Relaxed structures: Ga2TeSe

In Ga2TeSe, every Ga atom was replaced by Al or In. Each began in the structure of Ga2TeSe, and the atoms and the lattice relaxed within its symmetry.

Ga2TeSe (P-6m2), relaxed in rev-vdW-DF2 (Quantum ESPRESSO):
{"group": "P-6m2", "cell": {"a": 3.96, "c": 16.42}, "sites": [["Ga", "2h", "1/3", "2/3", 0.4252], ["Ga", "2i", "2/3", "1/3", 0.0742], ["Se", "2g", 0, 0, 0.359], ["Te", "2h", "1/3", "2/3", 0.1554]]}

Al2TeSe (P-6m2), relaxed in r2SCAN+D3(BJ) (VASP):
{"group": "P-6m2", "cell": {"a": 3.914, "c": 16.886}, "sites": [["Al", "2h", "1/3", "2/3", 0.4241], ["Al", "2i", "2/3", "1/3", 0.0757], ["Se", "2g", 0, 0, 0.3615], ["Te", "2h", "1/3", "2/3", 0.155]]}

Al2TeSe (P-6m2), relaxed in rev-vdW-DF2 (Quantum ESPRESSO):
{"group": "P-6m2", "cell": {"a": 3.936, "c": 16.845}, "sites": [["Al", "2h", "1/3", "2/3", 0.4233], ["Al", "2i", "2/3", "1/3", 0.0765], ["Se", "2g", 0, 0, 0.3592], ["Te", "2h", "1/3", "2/3", 0.1573]]}

In2TeSe (P-6m2), relaxed in rev-vdW-DF2 (Quantum ESPRESSO):
{"group": "P-6m2", "cell": {"a": 4.222, "c": 17.143}, "sites": [["In", "2h", "1/3", "2/3", 0.4178], ["In", "2i", "2/3", "1/3", 0.0815], ["Se", "2g", 0, 0, 0.3489], ["Te", "2h", "1/3", "2/3", 0.1664]]}

Al2TeSe (P-6m2), held on the lattice of Ga2TeSe, relaxed in r2SCAN+D3(BJ) (VASP):
{"group": "P-6m2", "cell": {"a": 3.922, "c": 16.489}, "sites": [["Al", "2h", "1/3", "2/3", 0.4226], ["Al", "2i", "2/3", "1/3", 0.0772], ["Se", "2g", 0, 0, 0.3593], ["Te", "2h", "1/3", "2/3", 0.1578]]}

Al2TeSe (P-6m2), held on the lattice of Ga2TeSe, relaxed in rev-vdW-DF2 (Quantum ESPRESSO):
{"group": "P-6m2", "cell": {"a": 3.96, "c": 16.42}, "sites": [["Al", "2h", "1/3", "2/3", 0.4217], ["Al", "2i", "2/3", "1/3", 0.0781], ["Se", "2g", 0, 0, 0.3571], ["Te", "2h", "1/3", "2/3", 0.1598]]}
